Relaxed structures: K3N

In K3N, one N atom in 6 was replaced by O, P or S. All runs used one cell of 24 atoms, in which the atoms and the lattice relaxed.

K3N (P63/mcm), relaxed in vdW-DF2 (VASP):
{"group": "P6_3/mcm", "cell": {"a": 7.452, "c": 7.371}, "sites": [["K", "6g", 0, 0.2749, 0.25], ["N", "2b", 0, 0, 0]]}

O substituting for N in K3N (P63/mcm), 1 in 6, relaxed in r2SCAN (VASP):
{"group": "R-3m", "cell": {"a": 13.422, "c": 21.637}, "sites": [["K", "18h", 0.083, 0.166, 0.9187], ["K", "18h", 0.0863, 0.1727, 0.2522], ["K", "18h", 0.0881, 0.1762, 0.5816], ["N", "3b", 0, 0, 0.5], ["N", "6c", 0, 0, 0.1693], ["N", "6c", 0, 0, 0.3379], ["O", "3a", 0, 0, 0]]}

O substituting for N in K3N (P63/mcm), 1 in 6, relaxed in PBEsol (VASP):
{"group": "R-3m", "cell": {"a": 13.115, "c": 21.419}, "sites": [["K", "18h", 0.0846, 0.1692, 0.9186], ["K", "18h", 0.0877, 0.1753, 0.2514], ["K", "18h", 0.0888, 0.1777, 0.5821], ["N", "3b", 0, 0, 0.5], ["N", "6c", 0, 0, 0.1686], ["N", "6c", 0, 0, 0.3365], ["O", "3a", 0, 0, 0]]}

O substituting for N in K3N (P63/mcm), 1 in 6, relaxed in vdW-DF2 (VASP):
{"group": "R-3m", "cell": {"a": 12.89, "c": 22.15}, "sites": [["K", "18h", 0.0885, 0.1769, 0.9193], ["K", "18h", 0.0912, 0.1823, 0.2503], ["K", "18h", 0.0919, 0.1839, 0.5827], ["N", "3b", 0, 0, 0.5], ["N", "6c", 0, 0, 0.1672], ["N", "6c", 0, 0, 0.335], ["O", "3a", 0, 0, 0]]}

P substituting for N in K3N (P63/mcm), 1 in 6, relaxed in r2SCAN (VASP):
{"group": "R-3m", "cell": {"a": 13.121, "c": 22.965}, "sites": [["K", "18h", 0.0874, 0.1747, 0.2617], ["K", "18h", 0.0891, 0.1782, 0.5792], ["K", "18h", 0.0909, 0.1817, 0.8974], ["N", "3b", 0, 0, 0.5], ["N", "6c", 0, 0, 0.1803], ["N", "6c", 0, 0, 0.3425], ["P", "3a", 0, 0, 0]]}

P substituting for N in K3N (P63/mcm), 1 in 6, relaxed in PBEsol (VASP):
{"group": "R-3m", "cell": {"a": 13.012, "c": 22.441}, "sites": [["K", "18h", 0.0879, 0.1759, 0.2605], ["K", "18h", 0.0893, 0.1786, 0.5798], ["K", "18h", 0.0921, 0.1843, 0.8982], ["N", "3b", 0, 0, 0.5], ["N", "6c", 0, 0, 0.1785], ["N", "6c", 0, 0, 0.3412], ["P", "3a", 0, 0, 0]]}

P substituting for N in K3N (P63/mcm), 1 in 6, relaxed in vdW-DF2 (VASP):
{"group": "R-3m", "cell": {"a": 12.802, "c": 23.222}, "sites": [["K", "18h", 0.0915, 0.1829, 0.261], ["K", "18h", 0.0927, 0.1854, 0.5796], ["K", "18h", 0.0952, 0.1904, 0.8974], ["N", "3b", 0, 0, 0.5], ["N", "6c", 0, 0, 0.1793], ["N", "6c", 0, 0, 0.3414], ["P", "3a", 0, 0, 0]]}

S substituting for N in K3N (P63/mcm), 1 in 6, relaxed in r2SCAN (VASP):
{"group": "R-3m", "cell": {"a": 13.449, "c": 22.631}, "sites": [["K", "18h", 0.0853, 0.1707, 0.2612], ["K", "18h", 0.0877, 0.1754, 0.8998], ["K", "18h", 0.0879, 0.1758, 0.5783], ["N", "3b", 0, 0, 0.5], ["N", "6c", 0, 0, 0.1793], ["N", "6c", 0, 0, 0.3442], ["S", "3a", 0, 0, 0]]}

S substituting for N in K3N (P63/mcm), 1 in 6, relaxed in PBEsol (VASP):
{"group": "R-3m", "cell": {"a": 13.146, "c": 22.357}, "sites": [["K", "18h", 0.0868, 0.1735, 0.2606], ["K", "18h", 0.0887, 0.1774, 0.5789], ["K", "18h", 0.0891, 0.1783, 0.8999], ["N", "3b", 0, 0, 0.5], ["N", "6c", 0, 0, 0.1789], ["N", "6c", 0, 0, 0.343], ["S", "3a", 0, 0, 0]]}

S substituting for N in K3N (P63/mcm), 1 in 6, relaxed in vdW-DF2 (VASP):
{"group": "R-3m", "cell": {"a": 12.901, "c": 23.113}, "sites": [["K", "18h", 0.0905, 0.1811, 0.26], ["K", "18h", 0.092, 0.184, 0.5792], ["K", "18h", 0.093, 0.186, 0.8998], ["N", "3b", 0, 0, 0.5], ["N", "6c", 0, 0, 0.1783], ["N", "6c", 0, 0, 0.3418], ["S", "3a", 0, 0, 0]]}
